Relaxed structures: HfZr2TiO8

A uniaxial stress strained HfZr2TiO8 along [001]. Positive strain is tensile. The atoms and the rest of the lattice relaxed, so that the only stress is the imposed one.

HfZr2TiO8 (I-4), +1% uniaxial strain along [001], relaxed in PBEsol (VASP):
{"group": "I-4", "cell": {"a": 5.002, "c": 10.463}, "sites": [["Hf", "2d", 0, 0.5, 0.75], ["O", "8g", 0.2076, 0.7892, 0.6568], ["O", "8g", 0.2228, 0.7762, 0.9073], ["Ti", "2a", 0, 0, 0], ["Zr", "2b", 0, 0, 0.5], ["Zr", "2c", 0, 0.5, 0.25]]}

HfZr2TiO8 (I-4), +2% uniaxial strain along [001], relaxed in PBEsol (VASP):
{"group": "I-4", "cell": {"a": 4.995, "c": 10.567}, "sites": [["Hf", "2d", 0, 0.5, 0.75], ["O", "8g", 0.2072, 0.7894, 0.6578], ["O", "8g", 0.2235, 0.7761, 0.9084], ["Ti", "2a", 0, 0, 0], ["Zr", "2b", 0, 0, 0.5], ["Zr", "2c", 0, 0.5, 0.25]]}

HfZr2TiO8 (I-4), +3% uniaxial strain along [001], relaxed in PBEsol (VASP):
{"group": "I-4", "cell": {"a": 4.987, "c": 10.67}, "sites": [["Hf", "2d", 0, 0.5, 0.75], ["O", "8g", 0.2069, 0.7896, 0.6587], ["O", "8g", 0.224, 0.2242, 0.0905], ["Ti", "2a", 0, 0, 0], ["Zr", "2b", 0, 0, 0.5], ["Zr", "2c", 0, 0.5, 0.25]]}

HfZr2TiO8 (I-4), +3% uniaxial strain along [001], other dimensions held, relaxed in PBEsol (VASP):
{"group": "I-4", "cell": {"a": 5.01, "c": 10.67}, "sites": [["Hf", "2d", 0, 0.5, 0.75], ["O", "8g", 0.2062, 0.7902, 0.6593], ["O", "8g", 0.2239, 0.2242, 0.09], ["Ti", "2a", 0, 0, 0], ["Zr", "2b", 0, 0, 0.5], ["Zr", "2c", 0, 0.5, 0.25]]}
